Trigonal InTaN2S from first principles

This crystal was derived from ScTaN2S (P3m1; itself made from Zr2N2S by substitution) by replacing Sc by In.

Method
PBEsol: plane-wave DFT (VASP), gave the structure
HSE06: hybrid DFT (VASP), at the PBEsol geometry
PW91+SOC: plane-wave DFT (GPAW), at the PBEsol geometry
PET-OMat-S: machine-learned potential, relaxed for itself

Computing times, on virtual CPUs of a shared server
Method | k-points | One run
PBEsol (VASP) | 8×8×4 | not given
PW91+SOC (GPAW) | 8×8×4 | 1.7 min on 2 CPUs
r2SCAN (GPAW) | 8×8×4 | 3.8 min on 2 CPUs
HSE06 (VASP) | 5×5×2 | not given
PET-OMat-S | n/a | under 1 s on 1 CPU
One run is the wall time to compute the 5-atom cell from scratch, at fixed geometry with those k-points, plus any analysis of its bands, orbitals and charges, which differs between methods.

The formation energy's elemental references include the S8 molecule.

Structure
data_InTaN2S
_symmetry_space_group_name_H-M 'P3m1'
_symmetry_Int_Tables_number 156
_cell_length_a 3.481
_cell_length_b 3.481
_cell_length_c 6.684
_cell_angle_alpha 90
_cell_angle_beta 90
_cell_angle_gamma 120
loop_
_atom_site_label
_atom_site_fract_x
_atom_site_fract_y
_atom_site_fract_z
N1 0.3333 0.6667 0.3301
N2 0.6667 0.3333 0.6096
S1 0 0 0.0234
In1 0.3333 0.6667 0.7353
Ta1 0.6667 0.3333 0.3016

Ta has 4 N at 2.02 to 2.06 and 3 S at 2.74 Å; In has 4 N at 2.18 to 2.71 and 3 S at 2.78 Å.

Stability
At 0 K, PBEsol finds no imaginary vibration at the zone centre.

Properties
Property | Method and value
Band gap (eV) | PBEsol gives 0.10, HSE06 gives 0.85, PW91+SOC gives 0.00
Formation energy (eV/atom) | PBEsol gives −0.635, PET-OMat-S gives −0.535
Volume per atom (Å³) | PBEsol gives 14.03, PET-OMat-S gives 14.46
Bulk modulus (GPa) | PBEsol gives 173, PET-OMat-S gives 156
Shear modulus (GPa) | PBEsol gives 69, PET-OMat-S gives 46
Debye temperature from elasticity (K) | PBEsol gives 397, PET-OMat-S gives 327